Computed properties of BiSb3Se4Te2 (Pm)

The starting structure is that of Sb2Se2Te (R-3m), with 1/4 of the Sb replaced by Bi in one ordered arrangement.

How was it computed?
Structure relaxed by PBE+D3(BJ) in the program VASP. Also run on that structure: the hybrid HSE06@PBE (GPAW). Relaxed separately: the machine-learned potential PET-MAD-S 1.6+D3(BJ).

Computing times, on virtual CPUs of a shared server
Method | k-points | One run
PBE+D3(BJ) (VASP) | 4×6×3 | not given
r2SCAN+rVV10 (VASP) | 4×6×3 | not given
HSE06@PBE (GPAW) | 2×3×2 | 2.6 min on 2 CPUs
PET-MAD-S 1.6+D3(BJ) | n/a | under 1 s on 1 CPU
One run is the wall time to compute the 10-atom cell from scratch, at fixed geometry with those k-points, plus any analysis of its bands, orbitals and charges, which differs between methods.

Spin-orbit coupling is left out of the properties listed below, though the crystal holds Bi and Te.

Where are the atoms?
Monoclinic, Pm (No. 6), with a = 7.178 Å, b = 4.135 Å, c = 9.888 Å, β = 103.9°
Se 1a (0.209, 0, 0.626), 1a (0.781, 0, 0.376), 1b (0.711, 1/2, 0.632), 1b (0.300, 1/2, 0.375)
Sb 1a (0.600, 0, 0.792), 1a (0.409, 0, 0.219), 1b (0.092, 1/2, 0.777)
Te 1a (0.002, 0, 0.994), 1b (0.494, 1/2, 0.998)
Bi 1b (0.901, 1/2, 0.211)

What is known of its stability?
At 0 K, PBE+D3(BJ) finds no imaginary vibration at the zone centre.

What does the calculation predict?
Property | Method and value
Band gap (eV) | PBE+D3(BJ) gives 0.26, HSE06@PBE gives 0.61
Formation energy (eV/atom) | PBE+D3(BJ) gives −0.225, PET-MAD-S 1.6+D3(BJ) gives −0.246
Volume per atom (Å³) | PBE+D3(BJ) gives 28.48, PET-MAD-S 1.6+D3(BJ) gives 29.29
Bulk modulus (GPa) | PET-MAD-S 1.6+D3(BJ) gives 34

The PBE+D3(BJ) gap is so narrow that the bands may be crossed or inverted.